Computed properties of LiInAuSn (F-43m)

LiInAuSn was derived from LiMgAuSn (F-43m) by replacing Mg by In.

Our DFT code relaxed the cell in r2SCAN, with our DFT code's soft PAW datasets, plane waves to 500 eV, Gaussian smearing of 0.1 eV. A copy was also relaxed with PBEsol (our DFT code), the machine-learned potential PET-OMat-S and LDA (VASP).

Computing times, on virtual CPUs of a shared Intel Xeon (Granite Rapids) server
Method | k-points | One run
r2SCAN (our DFT code) | 10×10×10 | 45 s on 1 CPU
r2SCAN (VASP) | 10×10×10 | not given
PBEsol (our DFT code) | 10×10×10 | 30 s on 1 CPU
LDA (VASP) | 10×10×10 | not given
r2SCAN+rVV10 (VASP) | 10×10×10 | not given
PET-OMat-S | n/a | 1 s on 1 CPU
One run is the wall time to compute the 4-atom cell from scratch, at fixed geometry with those k-points, plus any analysis of its bands, orbitals and charges, which differs between methods.

A machine-learned potential finds that this structure, once disturbed, distorts and gains at least 81 meV per atom. The Fermi velocity is from interpolated bands, which at times puts it 10 to 20% too low. The density of states is a broadened average over interpolated bands, and can be 20% or more from the value at the Fermi level itself.

{"space_group": "F-43m (No. 216)", "abc_angstrom": [6.89, 6.89, 6.89], "angles": [90, 90, 90], "sites": [["Li", "4c", 0.25, 0.25, 0.25], ["In", "4b", 0, 0, 0.5], ["Sn", "4a", 0, 0, 0], ["Au", "4d", 0.25, 0.25, 0.75]]}

At 0 K, PBEsol finds almost no stiffness against one strain.

Property | r2SCAN | PBEsol | PET-OMat-S | LDA
Formation energy (eV/atom) | −0.185 | −0.238 | −0.234 | −0.254
Volume per atom (Å³) | 20.44 | 19.97 | 21.08 | 19.42
Density of states at E_F (states/eV per atom) | 0.43 | 0.45 | n/a | 0.44
Highest phonon at Γ (cm⁻¹) | n/a | 230 | 209 | n/a
Mean Fermi velocity (10⁵ m/s) | 9.2 | 8.7 | n/a | 8.8

It has no band gap in r2SCAN. With 14×14×14 k-points in place of 10×10×10, r2SCAN gives a mean Fermi velocity of 10.0 × 10⁵ m/s.